Relaxed structures: ZrC

Superlattices of ZrC and TaC were built with (001) interfaces. Each has n planes of Zr and then n of Ta, and n was varied. Each stands free: its atoms and lattice relaxed, so the two kinds of layer share one in-plane lattice. The two pure crystals are given unstrained, in the same structure.

ZrC (Fm-3m), relaxed in PBEsol+SOC (VASP):
{"group": "Fm-3m", "cell": {"a": 4.671}, "sites": [["C", "4b", 0, 0, 0.5], ["Zr", "4a", 0, 0, 0]]}

ZrTaC2 (P4/mmm), 1 + 1 superlattice, relaxed in PBEsol (our DFT code):
{"group": "P4/mmm", "cell": {"a": 3.219, "c": 4.527}, "sites": [["C", "1b", 0, 0, 0.5], ["C", "1c", 0.5, 0.5, 0], ["Ta", "1a", 0, 0, 0], ["Zr", "1d", 0.5, 0.5, 0.5]]}

ZrTaC2 (P4/mmm), 1 + 1 superlattice, relaxed in PBEsol+SOC (VASP):
{"group": "P4/mmm", "cell": {"a": 3.221, "c": 4.53}, "sites": [["C", "1b", 0, 0, 0.5], ["C", "1c", 0.5, 0.5, 0], ["Ta", "1a", 0, 0, 0], ["Zr", "1d", 0.5, 0.5, 0.5]]}

ZrTaC2 (P4/mmm), 1 + 1 superlattice, relaxed in r2SCAN (our DFT code):
{"group": "P4/mmm", "cell": {"a": 3.242, "c": 4.557}, "sites": [["C", "1b", 0, 0, 0.5], ["C", "1c", 0.5, 0.5, 0], ["Ta", "1a", 0, 0, 0], ["Zr", "1d", 0.5, 0.5, 0.5]]}

ZrTaC2 (P4/mmm), 1 + 1 superlattice, relaxed in PBE (SIESTA):
{"group": "P4/mmm", "cell": {"a": 3.247, "c": 4.565}, "sites": [["C", "1b", 0, 0, 0.5], ["C", "1c", 0.5, 0.5, 0], ["Ta", "1a", 0, 0, 0], ["Zr", "1d", 0.5, 0.5, 0.5]]}

ZrTaC2 (P4/nmm), 2 + 2 superlattice, relaxed in PBEsol (our DFT code):
{"group": "P4/nmm", "origin": 2, "cell": {"a": 3.217, "c": 9.094}, "sites": [["C", "2c", 0.25, 0.25, 0.3656], ["C", "2c", 0.25, 0.25, 0.881], ["Ta", "2c", 0.25, 0.25, 0.1257], ["Zr", "2c", 0.25, 0.25, 0.6267]]}

TaC (Fm-3m), relaxed in PBEsol+SOC (VASP):
{"group": "Fm-3m", "cell": {"a": 4.445}, "sites": [["C", "4b", 0, 0, 0.5], ["Ta", "4a", 0, 0, 0]]}
